Relaxed structures: C4Cl4S3

In C4Cl4S3, every Cl atom was replaced by F or Br. Each began in the structure of C4Cl4S3, and the atoms and the lattice relaxed within its symmetry.

C4Cl4S3 (P-1), relaxed in LDA (SIESTA):
{"group": "P-1", "cell": {"a": 7.067, "b": 7.58, "c": 8.323, "alpha": 108.63, "beta": 104.09, "gamma": 97.87}, "sites": [["C", "2i", 0.2208, 0.9078, 0.8713], ["C", "2i", 0.2694, 0.0235, 0.196], ["C", "2i", 0.3151, 0.1033, 0.9531], ["C", "2i", 0.3433, 0.1708, 0.1437], ["Cl", "2i", 0.1403, 0.3509, 0.773], ["Cl", "2i", 0.1642, 0.7697, 0.652], ["Cl", "2i", 0.2356, 0.5466, 0.2755], ["Cl", "2i", 0.2733, 0.0439, 0.4061], ["S", "2i", 0.1689, 0.8045, 0.0193], ["S", "2i", 0.3973, 0.245, 0.8444], ["S", "2i", 0.4672, 0.3972, 0.2973]]}

C4F4S3 (P-1), relaxed in HSE06+D3(BJ) (our DFT code):
{"group": "P-1", "cell": {"a": 7.009, "b": 7.437, "c": 7.547, "alpha": 108.83, "beta": 96.77, "gamma": 98.42}, "sites": [["C", "2i", 0.0659, 0.7969, 0.7213], ["C", "2i", 0.0704, 0.9336, 0.2666], ["C", "2i", 0.106, 0.1424, 0.3079], ["C", "2i", 0.1252, 0.143, 0.7888], ["F", "2i", 0.0882, 0.6209, 0.6994], ["F", "2i", 0.2097, 0.3241, 0.8357], ["F", "2i", 0.3182, 0.7457, 0.0921], ["F", "2i", 0.4256, 0.286, 0.2163], ["S", "2i", 0.2422, 0.7984, 0.2969], ["S", "2i", 0.2723, 0.9776, 0.7934], ["S", "2i", 0.3249, 0.3016, 0.4045]]}

C4Br4S3 (P-1), relaxed in r2SCAN+rVV10 (our DFT code):
{"group": "P-1", "cell": {"a": 7.72, "b": 8.106, "c": 8.889, "alpha": 110.18, "beta": 103.67, "gamma": 97.48}, "sites": [["Br", "2i", 0.1502, 0.3495, 0.7816], ["Br", "2i", 0.1756, 0.7831, 0.6579], ["Br", "2i", 0.2376, 0.55, 0.2656], ["Br", "2i", 0.2826, 0.0671, 0.4044], ["C", "2i", 0.2315, 0.9312, 0.8838], ["C", "2i", 0.2755, 0.0463, 0.1887], ["C", "2i", 0.3173, 0.1122, 0.9612], ["C", "2i", 0.3432, 0.1797, 0.1407], ["S", "2i", 0.1814, 0.8407, 0.0219], ["S", "2i", 0.394, 0.2399, 0.8591], ["S", "2i", 0.4576, 0.3948, 0.2836]]}

C4Br4S3 (P-1), relaxed in HSE06+D3(BJ) (our DFT code):
{"group": "P-1", "cell": {"a": 7.738, "b": 8.122, "c": 8.897, "alpha": 109.96, "beta": 103.78, "gamma": 97.62}, "sites": [["Br", "2i", 0.155, 0.3528, 0.7864], ["Br", "2i", 0.1759, 0.786, 0.6609], ["Br", "2i", 0.2387, 0.5475, 0.2671], ["Br", "2i", 0.2808, 0.0641, 0.4021], ["C", "2i", 0.2309, 0.9331, 0.8851], ["C", "2i", 0.2738, 0.046, 0.1881], ["C", "2i", 0.3143, 0.1134, 0.9621], ["C", "2i", 0.3394, 0.1797, 0.1406], ["S", "2i", 0.1824, 0.8422, 0.0223], ["S", "2i", 0.3919, 0.2412, 0.8603], ["S", "2i", 0.4539, 0.3942, 0.2839]]}

C4Br4S3 (P-1), relaxed in LDA (SIESTA):
{"group": "P-1", "cell": {"a": 7.202, "b": 8.006, "c": 8.602, "alpha": 110.52, "beta": 102.89, "gamma": 97.86}, "sites": [["Br", "2i", 0.1502, 0.3626, 0.7882], ["Br", "2i", 0.1733, 0.7642, 0.645], ["Br", "2i", 0.2353, 0.5579, 0.2656], ["Br", "2i", 0.2735, 0.0599, 0.4191], ["C", "2i", 0.223, 0.9149, 0.8779], ["C", "2i", 0.2656, 0.0341, 0.1947], ["C", "2i", 0.3168, 0.1024, 0.9585], ["C", "2i", 0.3416, 0.1722, 0.1449], ["S", "2i", 0.1676, 0.8225, 0.0213], ["S", "2i", 0.4054, 0.2313, 0.854], ["S", "2i", 0.4671, 0.3894, 0.2953]]}

C4Br4S3 (P-1), held on the lattice of C4Cl4S3, relaxed in r2SCAN+D3(BJ) (our DFT code):
{"group": "P-1", "cell": {"a": 7.523, "b": 7.872, "c": 8.579, "alpha": 109.0, "beta": 103.34, "gamma": 97.28}, "sites": [["Br", "2i", 0.1529, 0.3614, 0.7842], ["Br", "2i", 0.1676, 0.7762, 0.6534], ["Br", "2i", 0.2363, 0.5508, 0.2709], ["Br", "2i", 0.2765, 0.0615, 0.4183], ["C", "2i", 0.2241, 0.925, 0.8835], ["C", "2i", 0.2696, 0.0392, 0.1958], ["C", "2i", 0.3169, 0.1073, 0.9608], ["C", "2i", 0.3435, 0.1741, 0.1446], ["S", "2i", 0.1687, 0.8329, 0.0267], ["S", "2i", 0.3978, 0.2379, 0.8542], ["S", "2i", 0.4618, 0.3908, 0.2884]]}

C4Br4S3 (P-1), held on the lattice of C4Cl4S3, relaxed in HSE06+D3(BJ) (our DFT code):
{"group": "P-1", "cell": {"a": 7.564, "b": 7.874, "c": 8.592, "alpha": 108.76, "beta": 103.77, "gamma": 97.6}, "sites": [["Br", "2i", 0.1559, 0.3635, 0.7883], ["Br", "2i", 0.1707, 0.7781, 0.6567], ["Br", "2i", 0.2363, 0.5494, 0.2734], ["Br", "2i", 0.2756, 0.0623, 0.4169], ["C", "2i", 0.2257, 0.9272, 0.8852], ["C", "2i", 0.2694, 0.0414, 0.1958], ["C", "2i", 0.3153, 0.1098, 0.962], ["C", "2i", 0.341, 0.1766, 0.1447], ["S", "2i", 0.1717, 0.8352, 0.0278], ["S", "2i", 0.3957, 0.241, 0.8555], ["S", "2i", 0.4592, 0.3941, 0.2888]]}
